Orthorhombic Li3Rh6Si2Ge from first principles

This crystal was derived from LiRh2Ge (Fm-3m) by replacing 66.7% of the Ge by Si in an ordered pattern.

How was it computed?
The DFT code relaxed the cell in r2SCAN, with the DFT code's soft PAW datasets, plane waves to 500 eV, Gaussian smearing of 0.1 eV. A copy was also relaxed with the hybrid HSE06, PBEsol and the machine-learned potential PET-MAD-S 1.6.

Computing times, on virtual CPUs of a shared AMD EPYC server
Method | k-points | One run
r2SCAN | 7×7×7 | 60 s on 1 CPU
PBEsol | 7×7×7 | 44 s on 1 CPU
r2SCAN+rVV10 | 7×7×7 | 48 s on 1 CPU
HSE06 | 7×7×7 | 54 s on 8 CPUs
PET-MAD-S 1.6 | n/a | under 1 s on 1 CPU
One run is the wall time to compute the 12-atom cell from scratch, at fixed geometry with those k-points, plus any analysis of its bands, orbitals and charges, which differs between methods.

HSE06 tends to make a metal's bands too wide and its moments too large, so a GGA is often nearer to measurement. The density of states is a broadened average over interpolated bands, and can be 20% or more from the value at the Fermi level itself.

Where are the atoms?
The crystal is orthorhombic, Immm (No. 71), with a = 4.089 Å, b = 5.784 Å, c = 12.263 Å. Its sites are Li 2a (0, 0, 0), 4i (0, 0, 0.3347); Ge 2d (0, 1/2, 0); Si 4j (1/2, 0, 0.1673); Rh 4h (1/2, 0.244, 0), 8l (0, 0.247, 0.1686).

What does the calculation predict?
Property | r2SCAN | HSE06 | PBEsol | PET-MAD-S 1.6
Formation energy (eV/atom) | −0.808 | −0.980 | −0.795 | −0.797
Volume per atom (Å³) | 12.08 | 11.93 | 11.96 | 12.06
Bulk modulus (GPa) | n/a | 208 | 203 | 178
Density of states within 0.4 eV of E_F (states/eV per atom) | 0.24 | 0.19 | 0.27 | n/a
Shear modulus (GPa) | n/a | 119 | 114 | 108
Debye temperature from elasticity (K) | n/a | 530 | 519 | 505

It has no band gap in r2SCAN, and the states at the Fermi level are mainly Rh d. It has none in HSE06 either.

What is known of its stability?
At 0 K, r2SCAN finds no imaginary vibration at the zone centre.